Relaxed structures: Zr4WC5

In Zr4WC5, every Zr atom was replaced by Ti, Nb, Hf or Ta. Each began in the structure of Zr4WC5, and the atoms and the lattice relaxed within its symmetry.

Nb4WC5 (R-3m), relaxed in PBEsol (VASP):
{"group": "R-3m", "cell": {"a": 3.128, "c": 38.396}, "sites": [["C", "3a", 0, 0, 0], ["C", "6c", 0, 0, 0.1984], ["C", "6c", 0, 0, 0.4007], ["Nb", "6c", 0, 0, 0.1005], ["Nb", "6c", 0, 0, 0.2997], ["W", "3b", 0, 0, 0.5]]}

Nb4WC5 (R-3m), relaxed in r2SCAN (VASP):
{"group": "R-3m", "cell": {"a": 3.163, "c": 38.844}, "sites": [["C", "3a", 0, 0, 0], ["C", "6c", 0, 0, 0.1979], ["C", "6c", 0, 0, 0.4009], ["Nb", "6c", 0, 0, 0.1008], ["Nb", "6c", 0, 0, 0.2997], ["W", "3b", 0, 0, 0.5]]}

Ta4WC5 (R-3m), relaxed in PBEsol (VASP):
{"group": "R-3m", "cell": {"a": 3.127, "c": 38.322}, "sites": [["C", "3a", 0, 0, 0], ["C", "6c", 0, 0, 0.1988], ["C", "6c", 0, 0, 0.4007], ["Ta", "6c", 0, 0, 0.1006], ["Ta", "6c", 0, 0, 0.2997], ["W", "3b", 0, 0, 0.5]]}

Nb4WC5 (R-3m), held on the lattice of Zr4WC5, relaxed in PBEsol (VASP):
{"group": "R-3m", "cell": {"a": 3.249, "c": 39.863}, "sites": [["C", "3a", 0, 0, 0], ["C", "6c", 0, 0, 0.198], ["C", "6c", 0, 0, 0.4008], ["Nb", "6c", 0, 0, 0.1005], ["Nb", "6c", 0, 0, 0.2996], ["W", "3b", 0, 0, 0.5]]}

Nb4WC5 (R-3m), held on the lattice of Zr4WC5, relaxed in r2SCAN (VASP):
{"group": "R-3m", "cell": {"a": 3.273, "c": 40.142}, "sites": [["C", "3a", 0, 0, 0], ["C", "6c", 0, 0, 0.1975], ["C", "6c", 0, 0, 0.4011], ["Nb", "6c", 0, 0, 0.1008], ["Nb", "6c", 0, 0, 0.2996], ["W", "3b", 0, 0, 0.5]]}
